Crystal record: ZrPtCoZn (I-4m2)

This crystal was modelled from HfPtNiZn (F-43m) by replacing Hf by Zr, then replacing Ni by Co.

Method
Our DFT code relaxed the cell in r2SCAN, with our DFT code's soft PAW datasets, plane waves to 500 eV, Gaussian smearing of 0.1 eV. That geometry also served for PBEsol+SOC (VASP). A copy was also relaxed with the hybrid HSE06 (our DFT code) and PBEsol (our DFT code).

Computing times, on virtual CPUs of a shared AMD EPYC server
Method | k-points | One run
r2SCAN (our DFT code) | 10×10×10 | 73 s on 2 CPUs
PBEsol (our DFT code) | 10×10×10 | 72 s on 1 CPU
PBEsol+SOC (VASP) | 10×10×10 | not given
TPSS (VASP) | 10×10×10 | not given
MS-B86bl (VASP) | 10×10×10 | not given
HSE06 (our DFT code) | 8×8×8 | 1.8 min on 6 CPUs
HSEsol (our DFT code) | 8×8×8 | 47 s on 6 CPUs
PBEsol+DMFT (w2dynamics) | 16×16×16 | not given
One run is the wall time to compute the 4-atom cell from scratch, at fixed geometry with those k-points, plus any analysis of its bands, orbitals and charges, which differs between methods. DMFT's k-points and times are for primitive cells, which can have fewer atoms, and one run covers its bands and all the iterations of its loop.

To within 0.02 Å, the relaxed crystal has the higher symmetry F-43m. In a test of crystals so near a higher symmetry, about one in twenty had stopped over 1 meV per atom short of its minimum. r2SCAN tends to overstate a metal's moments. HSE06 tends to make a metal's bands too wide and its moments too large, so a GGA is often nearer to measurement. The density of states is a broadened average over interpolated bands, and can be 20% or more from the value at the Fermi level itself. The spins were started parallel, and another order may lie lower.

Structure
The crystal is tetragonal (I-4m2). Its primitive cell in fractional coordinates:
a, b, c = 4.435, 4.433, 4.435 Å; α, β, γ = 60.01°, 59.98°, 60.01°
Co 0.25 0.25 0.25
Zn 0.5 0.5 0.5
Zr 0 0 0
Pt 0.75 0.75 0.75

Stability
At 0 K, r2SCAN finds no imaginary vibration at the zone centre.

Properties
Property | r2SCAN | HSE06 | PBEsol | PBEsol+SOC
Formation energy (eV/atom) | −0.624 | −0.788 | −0.543 | n/a
Spin moment per atom (μB) | 0.26 | 0.25 | 0.24 | 0.24
Volume per atom (Å³) | 15.41 | 15.68 | 14.90 | n/a
Bulk modulus (GPa) | n/a | 153 | 177 | n/a
Density of states at E_F (states/eV per atom) | 0.32 | 0.28 | 0.45 | 0.45
Shear modulus (GPa) | n/a | 55 | 44 | n/a
Debye temperature from elasticity (K) | n/a | 299 | 269 | n/a
Highest phonon at Γ (cm⁻¹) | 215 | 215 | 212 | n/a

It has no band gap in r2SCAN. It has none in HSE06 or HSEsol either. Dynamical mean-field theory (PBEsol+DMFT in w2dynamics; U = 7.3 eV and J = 0.88 eV on Co d) describes the paramagnet at 600 K. Such results depend on U and J. The paramagnet is a metal whose quasiparticles are damped, so its mass enhancement is rough. It has a mass enhancement of 2.4 and unscreened d moments of up to 0.8 μB.